Crystal record: Hf6Al3C2N (C2/m)

Hf6Al3C2N was built from Hf2AlN (R-3m) by replacing 66.7% of the N by C in an ordered pattern.

Method
We optimised the atoms and lattice with plane-wave r2SCAN, keeping the symmetry. For comparison we relaxed it with the hybrid HISS and PBEsol.

Computing times, on virtual CPUs of a shared AMD EPYC server
Method | k-points | One run
r2SCAN | 7×7×5 | 2.6 min on 1 CPU
PBEsol | 7×7×5 | 1.8 min on 1 CPU
r2SCAN+SOC | 7×7×5 | 93 s on 4 CPUs
HISS | 7×7×5 | 76 s on 12 CPUs
One run is the wall time to compute the 12-atom cell from scratch, at fixed geometry with those k-points, plus any analysis of its bands, orbitals and charges, which differs between methods.

The formation energy's elemental references include diamond-cubic C. HISS tends to make a metal's bands too wide and its moments too large, so a GGA is often nearer to measurement. HISS is a doubly range-separated hybrid on PBE, with exact exchange only at middle range. The density of states is a broadened average over interpolated bands, and can be 20% or more from the value at the Fermi level itself.

Structure
The crystal is monoclinic (C2/m). Its primitive cell in extended XYZ format, in Å:
12
Lattice="-0.0003 5.608 -0.0004 -4.8568 -2.8038 -0.0004 -1.6182 0.9343 7.1381" pbc="T T T"
C -3.238 1.869 3.569
C -1.619 4.673 3.569
N -4.857 -0.935 3.569
Al -0.001 5.606 0
Al -3.237 0.002 0
Al -1.619 2.804 0
Hf -1.618 2.803 4.828
Hf -4.857 2.805 4.828
Hf -3.239 -0.001 4.829
Hf -3.238 3.739 2.31
Hf -1.617 0.935 2.309
Hf -4.856 0.933 2.309

Properties
Property | r2SCAN | HISS | PBEsol
Formation energy (eV/atom) | −0.892 | n/a | −0.848
Volume per atom (Å³) | 16.20 | 16.15 | 15.96
Bulk modulus (GPa) | n/a | n/a | 144
Density of states within 0.4 eV of E_F (states/eV per atom) | 0.28 | 0.22 | 0.32
Shear modulus (GPa) | n/a | n/a | 86
Debye temperature from elasticity (K) | n/a | n/a | 380

It has no band gap in r2SCAN, and the states at the Fermi level are mainly Hf d. It has none in HISS either.

Stability
At 0 K, r2SCAN finds no imaginary vibration at the zone centre. Its r2SCAN energy of mixing from Hf2AlN and Hf2AlC in the R-3m structure is −18 meV/atom.